Relaxed structures: Sb2STe2

Biaxial strain was applied to a sheet of Sb2STe2 in its plane. Positive strain is tensile. Only the atoms relaxed in the strained cells.

A sheet of Sb2STe2, -0.75% biaxial strain in its plane, relaxed in PBEsol (Quantum ESPRESSO):
5
Lattice="4.0825 0 0 -2.0412 3.5355 0 0 0 20.1431" pbc="T T F"
S 2.041 1.179 6.5
Sb 0 2.357 7.779
Te 0 0 9.821
Sb 2.041 1.179 11.87
Te 0 2.357 13.655
